Relaxed structures: MgPdGa

One point defect at a time was put into MgPdGa: Mg-on-Ga antisite; Pd vacancy; Ga-on-Pd antisite. The perfect cell has 36 atoms. Its lattice was held, and the atoms relaxed.

MgPdGa (P-6m2), relaxed in r2SCAN:
{"group": "P-6m2", "cell": {"a": 4.36, "c": 2.982}, "sites": [["Ga", "1f", "2/3", "1/3", 0.5], ["Mg", "1a", 0, 0, 0], ["Pd", "1d", "1/3", "2/3", 0.5]]}

MgPdGa (P-6m2), relaxed in r2SCAN+SOC:
{"group": "P-6m2", "cell": {"a": 4.36, "c": 2.983}, "sites": [["Ga", "1f", "2/3", "1/3", 0.5], ["Mg", "1a", 0, 0, 0], ["Pd", "1d", "1/3", "2/3", 0.5]]}

A neutral Mg-on-Ga antisite in MgPdGa (P-6m2), 36-atom cell, relaxed in r2SCAN:
{"group": "P-6m2", "cell": {"a": 8.721, "c": 8.947}, "sites": [["Ga", "2g", 0, 0, 0.3343], ["Ga", "3j", 0.0016, 0.5008, 0], ["Ga", "6n", 0.5002, 0.0005, 0.3337], ["Mg", "1a", 0, 0, 0], ["Mg", "1f", "2/3", "1/3", 0.5], ["Mg", "2i", "2/3", "1/3", 0.1682], ["Mg", "3k", 0.1668, 0.3335, 0.5], ["Mg", "6n", 0.1694, 0.3389, 0.168], ["Pd", "1c", "1/3", "2/3", 0], ["Pd", "2h", "1/3", "2/3", 0.3334], ["Pd", "3j", 0.3429, 0.1714, 0], ["Pd", "6n", 0.3325, 0.1663, 0.3319]]}

A neutral Mg-on-Ga antisite in MgPdGa (P-6m2), 36-atom cell, relaxed in PBEsol:
{"group": "P-6m2", "cell": {"a": 8.703, "c": 8.857}, "sites": [["Ga", "2g", 0, 0, 0.3358], ["Ga", "3j", 0.0017, 0.5008, 0], ["Ga", "6n", 0.5003, 0.0005, 0.3334], ["Mg", "1a", 0, 0, 0], ["Mg", "1f", "2/3", "1/3", 0.5], ["Mg", "2i", "2/3", "1/3", 0.1681], ["Mg", "3k", 0.167, 0.334, 0.5], ["Mg", "6n", 0.169, 0.338, 0.1678], ["Pd", "1c", "1/3", "2/3", 0], ["Pd", "2h", "1/3", "2/3", 0.3334], ["Pd", "3j", 0.3429, 0.1714, 0], ["Pd", "6n", 0.3326, 0.1663, 0.3323]]}

A neutral Mg-on-Ga antisite in MgPdGa (P-6m2), 36-atom cell, relaxed in r2SCAN+SOC:
{"group": "P-6m2", "cell": {"a": 8.719, "c": 8.949}, "sites": [["Ga", "2g", 0, 0, 0.3343], ["Ga", "3j", 0.0016, 0.5008, 0], ["Ga", "6n", 0.5002, 0.0005, 0.3337], ["Mg", "1a", 0, 0, 0], ["Mg", "1f", "2/3", "1/3", 0.5], ["Mg", "2i", "2/3", "1/3", 0.1683], ["Mg", "3k", 0.1668, 0.3335, 0.5], ["Mg", "6n", 0.1694, 0.3389, 0.168], ["Pd", "1c", "1/3", "2/3", 0], ["Pd", "2h", "1/3", "2/3", 0.3333], ["Pd", "3j", 0.3429, 0.1714, 0], ["Pd", "6n", 0.3325, 0.1663, 0.3319]]}

A neutral Pd vacancy in MgPdGa (P-6m2), 36-atom cell, relaxed in r2SCAN:
{"group": "P-6m2", "cell": {"a": 8.721, "c": 8.947}, "sites": [["Ga", "1e", "2/3", "1/3", 0], ["Ga", "2i", "2/3", "1/3", 0.3339], ["Ga", "3j", 0.163, 0.3261, 0], ["Ga", "6n", 0.1661, 0.3322, 0.3298], ["Mg", "1d", "1/3", "2/3", 0.5], ["Mg", "2h", "1/3", "2/3", 0.1665], ["Mg", "3k", 0.3318, 0.1659, 0.5], ["Mg", "6n", 0.3339, 0.1669, 0.1674], ["Pd", "2g", 0, 0, 0.336], ["Pd", "3j", 0.0006, 0.5003, 0], ["Pd", "6n", 0.0003, 0.5001, 0.3353]]}

A neutral Pd vacancy in MgPdGa (P-6m2), 36-atom cell, relaxed in PBEsol:
{"group": "P-6m2", "cell": {"a": 8.703, "c": 8.857}, "sites": [["Ga", "1e", "2/3", "1/3", 0], ["Ga", "2i", "2/3", "1/3", 0.3343], ["Ga", "3j", 0.1619, 0.3239, 0], ["Ga", "6n", 0.1662, 0.3324, 0.3306], ["Mg", "1d", "1/3", "2/3", 0.5], ["Mg", "2h", "1/3", "2/3", 0.1662], ["Mg", "3k", 0.3314, 0.1657, 0.5], ["Mg", "6n", 0.3346, 0.1673, 0.1676], ["Pd", "2g", 0, 0, 0.3354], ["Pd", "3j", 0.001, 0.5005, 0], ["Pd", "6n", 0.0002, 0.5001, 0.3356]]}

A neutral Pd vacancy in MgPdGa (P-6m2), 36-atom cell, relaxed in r2SCAN+SOC:
{"group": "P-6m2", "cell": {"a": 8.719, "c": 8.949}, "sites": [["Ga", "1e", "2/3", "1/3", 0], ["Ga", "2i", "2/3", "1/3", 0.3338], ["Ga", "3j", 0.1631, 0.3262, 0], ["Ga", "6n", 0.1661, 0.3321, 0.3299], ["Mg", "1d", "1/3", "2/3", 0.5], ["Mg", "2h", "1/3", "2/3", 0.1665], ["Mg", "3k", 0.3319, 0.166, 0.5], ["Mg", "6n", 0.3339, 0.1669, 0.1675], ["Pd", "2g", 0, 0, 0.3362], ["Pd", "3j", 0.0006, 0.5003, 0], ["Pd", "6n", 0.0003, 0.5001, 0.3353]]}

A neutral Ga-on-Pd antisite in MgPdGa (P-6m2), 36-atom cell, relaxed in r2SCAN:
{"group": "P-6m2", "cell": {"a": 8.721, "c": 8.947}, "sites": [["Ga", "1a", 0, 0, 0], ["Ga", "1e", "2/3", "1/3", 0], ["Ga", "2i", "2/3", "1/3", 0.3423], ["Ga", "3j", 0.1679, 0.3358, 0], ["Ga", "6n", 0.1667, 0.3334, 0.333], ["Mg", "1d", "1/3", "2/3", 0.5], ["Mg", "2h", "1/3", "2/3", 0.168], ["Mg", "3k", 0.3269, 0.1634, 0.5], ["Mg", "6n", 0.3438, 0.1719, 0.1683], ["Pd", "2g", 0, 0, 0.3207], ["Pd", "3j", 0.0002, 0.5001, 0], ["Pd", "6n", 0.0004, 0.5002, 0.3355]]}

A neutral Ga-on-Pd antisite in MgPdGa (P-6m2), 36-atom cell, relaxed in PBEsol:
{"group": "P-6m2", "cell": {"a": 8.703, "c": 8.857}, "sites": [["Ga", "1a", 0, 0, 0], ["Ga", "1e", "2/3", "1/3", 0], ["Ga", "2i", "2/3", "1/3", 0.3415], ["Ga", "3j", 0.1682, 0.3364, 0], ["Ga", "6n", 0.1667, 0.3333, 0.3327], ["Mg", "1d", "1/3", "2/3", 0.5], ["Mg", "2h", "1/3", "2/3", 0.168], ["Mg", "3k", 0.3272, 0.1636, 0.5], ["Mg", "6n", 0.3438, 0.1719, 0.1684], ["Pd", "2g", 0, 0, 0.3221], ["Pd", "3j", 0.0001, 0.5, 0], ["Pd", "6n", 0.0003, 0.5002, 0.3356]]}

A neutral Ga-on-Pd antisite in MgPdGa (P-6m2), 36-atom cell, relaxed in r2SCAN+SOC:
{"group": "P-6m2", "cell": {"a": 8.719, "c": 8.949}, "sites": [["Ga", "1a", 0, 0, 0], ["Ga", "1e", "2/3", "1/3", 0], ["Ga", "2i", "2/3", "1/3", 0.3423], ["Ga", "3j", 0.1679, 0.3358, 0], ["Ga", "6n", 0.1667, 0.3334, 0.3331], ["Mg", "1d", "1/3", "2/3", 0.5], ["Mg", "2h", "1/3", "2/3", 0.1681], ["Mg", "3k", 0.3269, 0.1634, 0.5], ["Mg", "6n", 0.3438, 0.1719, 0.1683], ["Pd", "2g", 0, 0, 0.3207], ["Pd", "3j", 0.0002, 0.5001, 0], ["Pd", "6n", 0.0003, 0.5002, 0.3356]]}
